Zn2SO (Pm)

Zn2SO was modelled from ZnO (R3m) by replacing 50% of the O by S in an ordered pattern.

Method
We optimised the atoms and lattice with plane-wave HSE06 in our DFT code, keeping the symmetry. For comparison we relaxed it with r2SCAN (our DFT code) and the machine-learned potential MACE-MPA-0.

Computing times, on virtual CPUs of a shared AMD EPYC server
Method | k-points | One run
HSE06 (our DFT code) | 5×3×2 | 2 min on 1 CPU
r2SCAN (our DFT code) | 7×4×3 | 73 s on 1 CPU
SCAN (VASP) | 7×4×3 | not given
DSH (our DFT code) | 4×3×2 | 2.1 min on 1 CPU
MACE-MPA-0 | n/a | under 1 s on 1 CPU
One run is the wall time to compute the 12-atom cell from scratch, at fixed geometry with those k-points, plus any analysis of its bands, orbitals and charges, which differs between methods. One run of DSH (our DFT code) leaves out the run for its permittivity. Semilocal runs correct the energies, forces and stresses of HSE06 (our DFT code) for a coarse k-mesh, and a single run's time leaves them out.

The formation energy's elemental references include the S8 molecule. The HSE06 k-mesh is coarse, which can put its gap about 0.05 eV off.

Structure
The crystal is monoclinic (Pm). Its primitive cell in extended XYZ format, in Å:
12
Lattice="-1.7771 -3.0781 0 -5.2569 3.0351 0.0079 1.762 -1.0173 -8.6262" pbc="T T T"
O -3.539 -0.009 -2.103
O -3.521 -0.019 -7.942
O 0.021 -2.064 -5.088
S 0.092 -0.053 -2.227
S 0.013 -0.007 -7.885
S -1.848 1.067 -4.976
Zn -3.319 1.916 -8.543
Zn -3.69 0.078 -0.102
Zn -3.671 0.067 -5.961
Zn 0.117 -0.067 -5.54
Zn -1.911 1.103 -2.632
Zn -5.039 0.857 -3.104

Properties
Band gap (eV): HSE06 gives 2.17, r2SCAN gives 1.44
Formation energy (eV/atom): HSE06 gives −1.172, r2SCAN gives −1.235, MACE-MPA-0 gives −1.126
Volume per atom (Å³): HSE06 gives 15.50, r2SCAN gives 15.26, MACE-MPA-0 gives 15.86
Bulk modulus (GPa): MACE-MPA-0 gives 86
Harmonic-mean electron mass (m_e): r2SCAN gives 0.193

In HSE06 the gap is direct in this ordered cell. LDA in the program GPAW disagrees on the band gap, giving 0.73 eV. All-electron PBEsol in the program FLEUR disagrees on the band gap, giving 0.80 eV.

Stability
At 0 K, HSE06 finds no imaginary vibration at the zone centre. Its HSE06 energy of mixing from ZnO and ZnS in the R3m structure is +83 meV/atom.